Relaxed structures: Ir4Zn3Si

One point defect at a time was put into Ir4Zn3Si: Ir-on-Zn antisite (14-fold site); O interstitial. The perfect cell has 32 atoms. Its lattice was held, and the atoms relaxed.

A neutral Ir-on-Zn antisite (14-fold site) in Ir4Zn3Si (I4/mmm), 32-atom cell, relaxed in r2SCAN:
{"group": "I4mm", "cell": {"a": 5.946, "c": 24.018}, "sites": [["Ir", "2a", 0, 0, 0.8731], ["Ir", "8c", 0.248, 0.248, 0.3087], ["Ir", "8c", 0.2491, 0.2491, 0.6894], ["Ir", "8c", 0.2495, 0.2495, 0.0607], ["Ir", "8c", 0.2495, 0.2495, 0.9409], ["Si", "2a", 0, 0, 0.0017], ["Si", "2a", 0, 0, 0.5042], ["Si", "4b", 0, 0.5, 0.2481], ["Zn", "2a", 0, 0, 0.1268], ["Zn", "2a", 0, 0, 0.2473], ["Zn", "2a", 0, 0, 0.3745], ["Zn", "2a", 0, 0, 0.6262], ["Zn", "2a", 0, 0, 0.7496], ["Zn", "4b", 0, 0.5, 0.0009], ["Zn", "4b", 0, 0.5, 0.1236], ["Zn", "4b", 0, 0.5, 0.3764]]}

A neutral Ir-on-Zn antisite (14-fold site) in Ir4Zn3Si (I4/mmm), 32-atom cell, relaxed in PBEsol:
{"group": "I4mm", "cell": {"a": 5.931, "c": 23.945}, "sites": [["Ir", "2a", 0, 0, 0.8731], ["Ir", "8c", 0.248, 0.248, 0.3088], ["Ir", "8c", 0.249, 0.249, 0.6893], ["Ir", "8c", 0.2494, 0.2494, 0.0608], ["Ir", "8c", 0.2496, 0.2496, 0.9408], ["Si", "2a", 0, 0, 0.0016], ["Si", "2a", 0, 0, 0.5044], ["Si", "4b", 0, 0.5, 0.248], ["Zn", "2a", 0, 0, 0.1267], ["Zn", "2a", 0, 0, 0.2473], ["Zn", "2a", 0, 0, 0.3746], ["Zn", "2a", 0, 0, 0.6261], ["Zn", "2a", 0, 0, 0.7497], ["Zn", "4b", 0, 0.5, 0.0009], ["Zn", "4b", 0, 0.5, 0.1236], ["Zn", "4b", 0, 0.5, 0.3763]]}

A neutral O interstitial in Ir4Zn3Si (I4/mmm), 32-atom cell, relaxed in r2SCAN:
{"group": "C2", "cell": {"a": 24.743, "b": 5.946, "c": 5.946, "beta": 103.91}, "sites": [["Ir", "4c", 0.0669, 0.3787, 0.0632], ["Ir", "4c", 0.0679, 0.8682, 0.0649], ["Ir", "4c", 0.0684, 0.8699, 0.5672], ["Ir", "4c", 0.0777, 0.3864, 0.5707], ["Ir", "4c", 0.1864, 0.3732, 0.1872], ["Ir", "4c", 0.1866, 0.8763, 0.1866], ["Ir", "4c", 0.187, 0.8789, 0.6868], ["Ir", "4c", 0.1897, 0.3733, 0.6897], ["O", "2b", 0, 0.2814, 0.5], ["Si", "4c", 0.127, 0.1236, 0.8799], ["Si", "4c", 0.1297, 0.6284, 0.3765], ["Zn", "4c", 0.0013, 0.6283, 0.7522], ["Zn", "4c", 0.0021, 0.1046, 0.227], ["Zn", "4c", 0.1269, 0.1215, 0.3715], ["Zn", "4c", 0.1297, 0.6274, 0.8819], ["Zn", "4c", 0.2484, 0.626, 0.9982], ["Zn", "4c", 0.2493, 0.1253, 0.4983]]}

A neutral O interstitial in Ir4Zn3Si (I4/mmm), 32-atom cell, relaxed in PBEsol:
{"group": "C2", "cell": {"a": 24.668, "b": 5.931, "c": 5.931, "beta": 103.91}, "sites": [["Ir", "4c", 0.0667, 0.3785, 0.0623], ["Ir", "4c", 0.0679, 0.8666, 0.0655], ["Ir", "4c", 0.0682, 0.8711, 0.5681], ["Ir", "4c", 0.0774, 0.3883, 0.5701], ["Ir", "4c", 0.1865, 0.3732, 0.1879], ["Ir", "4c", 0.1868, 0.8774, 0.1864], ["Ir", "4c", 0.1871, 0.8791, 0.6864], ["Ir", "4c", 0.1895, 0.3719, 0.69], ["O", "2b", 0, 0.2798, 0.5], ["Si", "4c", 0.1268, 0.1237, 0.8798], ["Si", "4c", 0.1298, 0.6292, 0.3761], ["Zn", "4c", 0.0011, 0.6278, 0.751], ["Zn", "4c", 0.0019, 0.1037, 0.2259], ["Zn", "4c", 0.1266, 0.1218, 0.3713], ["Zn", "4c", 0.1298, 0.6276, 0.882], ["Zn", "4c", 0.2483, 0.6259, 0.9978], ["Zn", "4c", 0.2495, 0.1253, 0.4983]]}
